Sr2Sc2FeO6 (P1)

The starting structure is that of Tl2Ba2CuO6 (I4/mmm), with Cu replaced by Fe, Ba replaced by Sr, and Tl replaced by Sc.

VASP relaxed the atoms and the lattice in PBE+U, with PBE PAW potentials (O, Sc_sv, Fe_pv, Sr_sv), a 520 eV cutoff, Gaussian smearing of 0.05 eV, U = 5.3 eV on Fe d and 4×4×4 k-points along the computed cell's own vectors. r2SCAN was run once at that geometry, with no U, from the same starting spins. The spins are collinear and spin–orbit coupling is left out, so no moment has an orbital part. An atom's moment is the part within a sphere round it, so the atoms' moments needn't add up to the cell's. In a test, such moments on V to Ni lay typically 0.2 to 0.4 μB from measured ordered moments. In a test, a search of spin orders like the one below ended with antiparallel spins for three in four known antiferromagnets, and with parallel ones for seven in eight ferromagnets.

Computing times, on virtual CPUs of a shared server
Method | k-points | Work | Runs | Total CPU time
PBE+U (VASP) | 4×4×4 | 1 cell of 22 atoms, relaxed | 56 | 44 h
r2SCAN (VASP) | 4×4×4 | 1 cell of 22 atoms, fixed geometry | 1 | 2.4 h
A total includes any relaxation, mostly from another method's geometry, and further runs for band edges, spin states, other properties or references, whose cells and meshes can differ.

The PBE+U formation energy is against the pure elements, each relaxed by the same method but with no U on Fe. It includes the fitted corrections of Wang et al. (2021) that the Materials Project uses: −0.687 eV for each O and −2.256 eV for each Fe. In a test on known compounds, such values lay typically 0.05 eV per atom from measured enthalpies, and over 0.18 in one case of ten. It doesn't show whether the crystal is stable against other compounds.

The crystal is triclinic, P1 (No. 1), with a = 5.566 Å, b = 5.581 Å, c = 10.536 Å, α = 90.2°, β = 105.1°, γ = 90.9°. These and the sites are of the conventional cell, and the computed one has 22 atoms.

Element | Site | Position | Spin moment in PBE+U (μB) | Spin moment in r2SCAN (μB)
O | 1a | 0.1821, 0.6064, 0.5913 | 0.00 | 0.00
O | 1a | 0.4898, 0.2522, 0.4875 | 0.00 | 0.00
O | 1a | 0.8644, 0.5190, 0.7780 | 0.04 | 0.05
O | 1a | 0.1451, 0.4876, 0.2142 | 0.06 | 0.08
O | 1a | 0.7669, 0.2595, 0.0006 | 0.00 | 0.00
O | 1a | 0.2583, 0.2632, 0.9819 | 0.00 | 0.00
Sc | 1a | 0.2509, 0.5430, 0.4079 | 0.01 | 0.02
Sc | 1a | 0.8387, 0.4647, 0.5956 | 0.01 | 0.02
Fe | 1a | 0.0152, 0.5091, 0.0005 | 4.20 | 3.99
Sr | 1a | 0.4319, 0.5139, 0.8219 | 0.00 | 0.00
Sr | 1a | 0.5937, 0.5081, 0.1625 | 0.00 | 0.00
O | 1a | 0.9591, 0.1260, 0.5914 | 0.00 | 0.00
O | 1a | 0.0667, 0.8811, 0.3872 | 0.00 | 0.00
O | 1a | 0.4420, 0.0024, 0.7765 | −0.06 | −0.08
O | 1a | 0.5901, 0.0387, 0.2146 | −0.05 | −0.06
O | 1a | 0.2616, 0.7603, 0.9922 | 0.00 | 0.00
O | 1a | 0.7679, 0.7599, 0.0074 | 0.00 | 0.00
Sc | 1a | 0.7287, 0.0056, 0.4048 | −0.01 | −0.02
Sc | 1a | 0.2835, 0.9887, 0.5825 | −0.01 | −0.01
Fe | 1a | 0.5126, 0.0121, 0.9928 | −4.20 | −3.99
Sr | 1a | 0.9242, 0.0029, 0.8256 | 0.00 | 0.00
Sr | 1a | 0.1033, 0.0168, 0.1697 | 0.00 | 0.00

Net spin moment of the 22-atom cell: PBE+U gives 0.00 μB, r2SCAN gives 0.00 μB
Formation energy: PBE+U gives −2.997 eV/atom
Volume: PBE+U gives 14.36 Å³ per atom

In PBE+U the state given has antiparallel spins that cancel, and a gap at the computed k-points. Its spins started with sizes of 5 μB on Fe. The cell was doubled to hold this order. The crystal was first relaxed from a start with parallel spins, and two other patterns of signs were then tried at that geometry. The lower lay 169 meV per atom of Fe below the first state, so it was relaxed in its turn and was taken further. The first had parallel spins, with a net moment of 9.59 μB for this cell. An order that wasn't tried may lie lower. While the symmetry was kept, the lowest of these states had partly filled d levels and no gap. So it was relaxed again with no symmetry, which lets the d orbitals fill otherwise. That lowered it by 139 meV per atom, and gave the structure and values here. The orders weren't compared again. Any distortions of under 0.02 Å were then averaged out. The crystal started in the space group I4/mmm and ended in P1. That change may belong to this one state at 0 K, and need not be seen in a sample.